Relaxed structures: PbBr2

One point defect at a time was put into PbBr2: Br vacancy (site 1 of 2); Pb vacancy; Br-on-Pb antisite. The perfect cell has 24 atoms. Its lattice was held, and the atoms relaxed.

A neutral Br vacancy (site 1 of 2) in PbBr2 (P63mc), 24-atom cell, spin-polarized, relaxed in rev-vdW-DF2 (VASP):
{"group": "P3m1", "cell": {"a": 8.842, "c": 12.545}, "sites": [["Br", "1b", "1/3", "2/3", 0.375], ["Br", "1c", "2/3", "1/3", 0.1026], ["Br", "1c", "2/3", "1/3", 0.646], ["Br", "3d", 0.0214, 0.5107, 0.8675], ["Br", "3d", 0.1539, 0.3078, 0.6356], ["Br", "3d", 0.1562, 0.3124, 0.1345], ["Br", "3d", 0.3568, 0.1784, 0.3689], ["Pb", "1a", 0, 0, 0.4844], ["Pb", "1b", "1/3", "2/3", 0.0127], ["Pb", "3d", 0.3109, 0.1555, 0.9874], ["Pb", "3d", 0.501, 0.002, 0.5108]]}

A neutral Br vacancy (site 1 of 2) in PbBr2 (P63mc), 24-atom cell, spin-polarized, relaxed in LDA (CP2K):
{"group": "P3m1", "cell": {"a": 8.578, "c": 12.138}, "sites": [["Br", "1b", "1/3", "2/3", 0.37], ["Br", "1c", "2/3", "1/3", 0.105], ["Br", "1c", "2/3", "1/3", 0.648], ["Br", "3d", 0.0217, 0.5108, 0.865], ["Br", "3d", 0.1547, 0.3093, 0.6386], ["Br", "3d", 0.156, 0.312, 0.1385], ["Br", "3d", 0.3559, 0.178, 0.3649], ["Pb", "1a", 0, 0, 0.486], ["Pb", "1b", "1/3", "2/3", 0.0133], ["Pb", "3d", 0.3081, 0.154, 0.9875], ["Pb", "3d", 0.501, 0.0019, 0.5094]]}

A neutral Pb vacancy in PbBr2 (P63mc), 24-atom cell, relaxed in rev-vdW-DF2 (VASP):
23
Lattice="8.8423 0 0 -4.4212 7.6577 0 0 0 12.5447" pbc="T T T"
Pb 0 2.571 0
Pb 4.391 2.571 0
Pb -2.226 6.399 0.008
Pb 2.196 6.384 0.023
Br 4.418 0.036 1.674
Br 8.815 0.036 1.674
Br 6.617 3.814 1.651
Br 2.196 3.83 1.793
Br 2.196 6.571 4.636
Br -0.27 2.408 4.744
Br 4.661 2.408 4.744
Br -2.226 6.33 4.728
Pb 6.617 1.268 6.304
Pb -0.019 5.098 6.3
Pb 4.41 5.098 6.3
Br 2.196 3.834 7.817
Br 4.663 0.128 7.867
Br 8.571 0.128 7.867
Br 6.617 3.615 7.974
Br 2.196 1.257 10.824
Br -0.029 5.147 10.836
Br 4.42 5.147 10.836
Br 6.617 1.281 10.931

A neutral Pb vacancy in PbBr2 (P63mc), 24-atom cell, relaxed in LDA (CP2K):
23
Lattice="8.5776 0 0 -4.2888 7.4284 0 0 0 12.1381" pbc="T T T"
Pb -2.159 6.211 0.043
Pb 2.13 6.202 0.006
Br 6.419 3.668 1.64
Br 4.314 0.055 1.663
Br 8.523 0.055 1.663
Br 2.13 3.724 1.76
Br -2.159 6.107 4.509
Br 2.13 6.368 4.454
Br -0.249 2.329 4.568
Br 4.509 2.329 4.568
Pb 6.419 1.227 6.099
Pb -0.018 4.941 6.103
Pb 4.278 4.941 6.103
Br 4.513 0.131 7.642
Br 8.324 0.131 7.642
Br 2.13 3.726 7.63
Br 6.419 3.502 7.752
Br 2.13 1.188 10.43
Br -0.058 5.012 10.445
Br 4.318 5.012 10.445
Br 6.419 1.249 10.521
Pb -0.005 2.497 12.123
Pb 4.265 2.497 12.123

A neutral Br-on-Pb antisite in PbBr2 (P63mc), 24-atom cell, spin-polarized, relaxed in rev-vdW-DF2 (VASP):
{"group": "P3m1", "cell": {"a": 8.842, "c": 12.545}, "sites": [["Br", "1a", 0, 0, 0.4951], ["Br", "1a", 0, 0, 0.8664], ["Br", "1b", "1/3", "2/3", 0.366], ["Br", "1c", "2/3", "1/3", 0.1362], ["Br", "1c", "2/3", "1/3", 0.6356], ["Br", "3d", 0.0025, 0.5013, 0.8655], ["Br", "3d", 0.1654, 0.3307, 0.134], ["Br", "3d", 0.1667, 0.3334, 0.6362], ["Br", "3d", 0.342, 0.171, 0.3628], ["Pb", "1b", "1/3", "2/3", 0.0019], ["Pb", "3d", 0.0001, 0.5001, 0.5014], ["Pb", "3d", 0.3329, 0.1664, 0.9997]]}

A neutral Br-on-Pb antisite in PbBr2 (P63mc), 24-atom cell, spin-polarized, relaxed in LDA (CP2K):
{"group": "P3m1", "cell": {"a": 8.578, "c": 12.138}, "sites": [["Br", "1a", 0, 0, 0.495], ["Br", "1a", 0, 0, 0.8626], ["Br", "1b", "1/3", "2/3", 0.3623], ["Br", "1c", "2/3", "1/3", 0.1395], ["Br", "1c", "2/3", "1/3", 0.6391], ["Br", "3d", 0.0032, 0.5016, 0.8622], ["Br", "3d", 0.1649, 0.3298, 0.1374], ["Br", "3d", 0.1681, 0.3363, 0.6401], ["Br", "3d", 0.3447, 0.1723, 0.3591], ["Pb", "1b", "1/3", "2/3", 0.0023], ["Pb", "3d", 0.0002, 0.5001, 0.5014], ["Pb", "3d", 0.3329, 0.1664, 0.9995]]}
